Relaxed structures: CaLaPdCu

One point defect at a time was put into CaLaPdCu: Ca vacancy; Cu-on-Pd antisite. The perfect cell has 32 atoms. Its lattice was held, and the atoms relaxed.

A neutral Ca vacancy in CaLaPdCu (F-43m), 32-atom cell, relaxed in r2SCAN:
{"group": "F-43m", "cell": {"a": 14.364}, "sites": [["Ca", "4b", 0, 0, 0.5], ["Ca", "24g", 0.0001, 0.25, 0.75], ["Cu", "16e", 0.1225, 0.1225, 0.3775], ["Cu", "16e", 0.1321, 0.1321, 0.8679], ["La", "4c", 0.25, 0.25, 0.25], ["La", "4d", 0.25, 0.25, 0.75], ["La", "24f", 0, 0, 0.2383], ["Pd", "16e", 0.1238, 0.1238, 0.6238], ["Pd", "16e", 0.1319, 0.1319, 0.1319]]}

A neutral Ca vacancy in CaLaPdCu (F-43m), 32-atom cell, relaxed in PBEsol:
{"group": "F-43m", "cell": {"a": 14.18}, "sites": [["Ca", "4b", 0, 0, 0.5], ["Ca", "24g", 0.0002, 0.25, 0.75], ["Cu", "16e", 0.1225, 0.1225, 0.3775], ["Cu", "16e", 0.1317, 0.1317, 0.8683], ["La", "4c", 0.25, 0.25, 0.25], ["La", "4d", 0.25, 0.25, 0.75], ["La", "24f", 0, 0, 0.2383], ["Pd", "16e", 0.1237, 0.1237, 0.6237], ["Pd", "16e", 0.1315, 0.1315, 0.1315]]}

A neutral Cu-on-Pd antisite in CaLaPdCu (F-43m), 32-atom cell, relaxed in r2SCAN:
{"group": "F-43m", "cell": {"a": 14.364}, "sites": [["Ca", "16e", 0.1244, 0.1244, 0.6244], ["Ca", "16e", 0.125, 0.125, 0.125], ["Cu", "4a", 0, 0, 0], ["Cu", "4b", 0, 0, 0.5], ["Cu", "4d", 0.25, 0.25, 0.75], ["Cu", "24g", 0.0016, 0.25, 0.75], ["La", "16e", 0.1253, 0.1253, 0.8747], ["La", "16e", 0.1254, 0.1254, 0.3746], ["Pd", "4c", 0.25, 0.25, 0.25], ["Pd", "24f", 0, 0, 0.25]]}

A neutral Cu-on-Pd antisite in CaLaPdCu (F-43m), 32-atom cell, relaxed in PBEsol:
{"group": "F-43m", "cell": {"a": 14.18}, "sites": [["Ca", "16e", 0.1245, 0.1245, 0.6245], ["Ca", "16e", 0.125, 0.125, 0.125], ["Cu", "4a", 0, 0, 0], ["Cu", "4b", 0, 0, 0.5], ["Cu", "4d", 0.25, 0.25, 0.75], ["Cu", "24g", 0.0013, 0.25, 0.75], ["La", "16e", 0.1251, 0.1251, 0.8749], ["La", "16e", 0.1253, 0.1253, 0.3747], ["Pd", "4c", 0.25, 0.25, 0.25], ["Pd", "24f", 0, 0, 0.2499]]}
